Relaxed structures: La2Pt3InGe4

One point defect at a time was put into La2Pt3InGe4: Ge vacancy (site 1 of 3); Ge vacancy (site 3 of 3). The perfect cell has 30 atoms. Its lattice was held, and the atoms relaxed.

A neutral Ge vacancy (site 1 of 3) in La2Pt3InGe4 (P-4m2), 30-atom cell, relaxed in r2SCAN:
{"group": "C222", "cell": {"a": 6.184, "b": 18.551, "c": 10.604}, "sites": [["Ge", "2c", 0, 0.5, 0.5], ["Ge", "4h", 0, 0.1617, 0.5], ["Ge", "4h", 0, 0.3321, 0.5], ["Ge", "4k", 0.25, 0.25, 0.8487], ["Ge", "8l", 0.2484, 0.0826, 0.1508], ["In", "2a", 0, 0, 0], ["In", "4g", 0, 0.334, 0], ["La", "4k", 0.25, 0.25, 0.2639], ["La", "8l", 0.2491, 0.0828, 0.7332], ["Pt", "2b", 0, 0.5, 0], ["Pt", "4g", 0, 0.1661, 0], ["Pt", "4k", 0.25, 0.25, 0.6147], ["Pt", "8l", 0.2462, 0.4173, 0.3813]]}

A neutral Ge vacancy (site 1 of 3) in La2Pt3InGe4 (P-4m2), 30-atom cell, relaxed in PBEsol:
{"group": "C222", "cell": {"a": 6.132, "b": 18.397, "c": 10.542}, "sites": [["Ge", "2c", 0, 0.5, 0.5], ["Ge", "4h", 0, 0.1623, 0.5], ["Ge", "4h", 0, 0.3331, 0.5], ["Ge", "4k", 0.25, 0.25, 0.8488], ["Ge", "8l", 0.2478, 0.0827, 0.1513], ["In", "2a", 0, 0, 0], ["In", "4g", 0, 0.3342, 0], ["La", "4k", 0.25, 0.25, 0.264], ["La", "8l", 0.2497, 0.417, 0.7344], ["Pt", "2b", 0, 0.5, 0], ["Pt", "4g", 0, 0.1664, 0], ["Pt", "4k", 0.25, 0.25, 0.6154], ["Pt", "8l", 0.2497, 0.0815, 0.382]]}

A neutral Ge vacancy (site 3 of 3) in La2Pt3InGe4 (P-4m2), 30-atom cell, relaxed in r2SCAN:
29
Lattice="4.3725 4.3725 0 4.3725 -8.745 0 0 0 -10.6045" pbc="T T T"
In 2.186 -2.186 -10.597
Pt 4.372 0 -10.58
Pt 4.343 -4.22 -10.448
Pt 4.402 4.22 -10.448
Ge 6.559 -4.372 -9.082
Ge 6.517 -0.107 -9.056
Ge 2.228 0.107 -9.056
La 4.373 -2.188 -7.872
La 4.372 2.188 -7.872
La 4.372 -6.559 -7.786
Pt 6.559 -4.372 -6.55
Pt 2.187 0.003 -6.545
Pt 6.558 -0.003 -6.545
Ge 4.369 -4.319 -5.278
Ge 2.186 -2.186 -5.286
Ge 6.515 -2.183 -5.27
Ge 4.372 0 -5.276
Ge 2.23 2.183 -5.27
Ge 4.376 4.319 -5.278
Pt 4.372 -6.559 -4.151
Pt 4.356 -2.166 -3.978
Pt 4.388 2.166 -3.978
La 6.559 -4.372 -2.835
La 2.194 -4.34 -2.763
La 2.178 -0.032 -2.763
Ge 4.542 -2.164 -1.457
Ge 4.203 2.164 -1.457
In 5.964 -6.53 -0.305
In 7.153 -2.215 -0.305

A neutral Ge vacancy (site 3 of 3) in La2Pt3InGe4 (P-4m2), 30-atom cell, relaxed in PBEsol:
29
Lattice="4.3363 4.3363 0 4.3363 -8.6726 0 0 0 -10.5422" pbc="T T T"
In 2.168 -2.168 -10.533
Pt 4.336 0 -10.518
Pt 4.309 -4.169 -10.388
Pt 4.363 4.169 -10.388
Ge 6.504 -4.336 -9.037
Ge 6.457 -0.126 -9.012
Ge 2.216 0.126 -9.012
La 4.336 -6.504 -7.755
La 4.329 -2.174 -7.818
La 4.344 2.174 -7.818
Pt 2.174 -4.347 -6.524
Pt 6.504 -4.336 -6.528
Pt 2.162 0.01 -6.524
Ge 2.168 -2.168 -5.26
Ge 4.336 0 -5.253
Ge 4.335 -4.305 -5.237
Ge 6.482 -2.166 -5.229
Ge 2.191 2.166 -5.229
Ge 4.338 4.305 -5.237
Pt 4.336 -6.504 -4.026
Pt 4.324 -2.15 -3.945
Pt 4.349 2.15 -3.945
La 6.504 -4.336 -2.816
La 2.177 -4.291 -2.745
La 2.16 -0.045 -2.745
Ge 4.518 -2.139 -1.446
Ge 4.155 2.139 -1.446
In 5.893 -6.477 -0.343
In 7.115 -2.196 -0.343
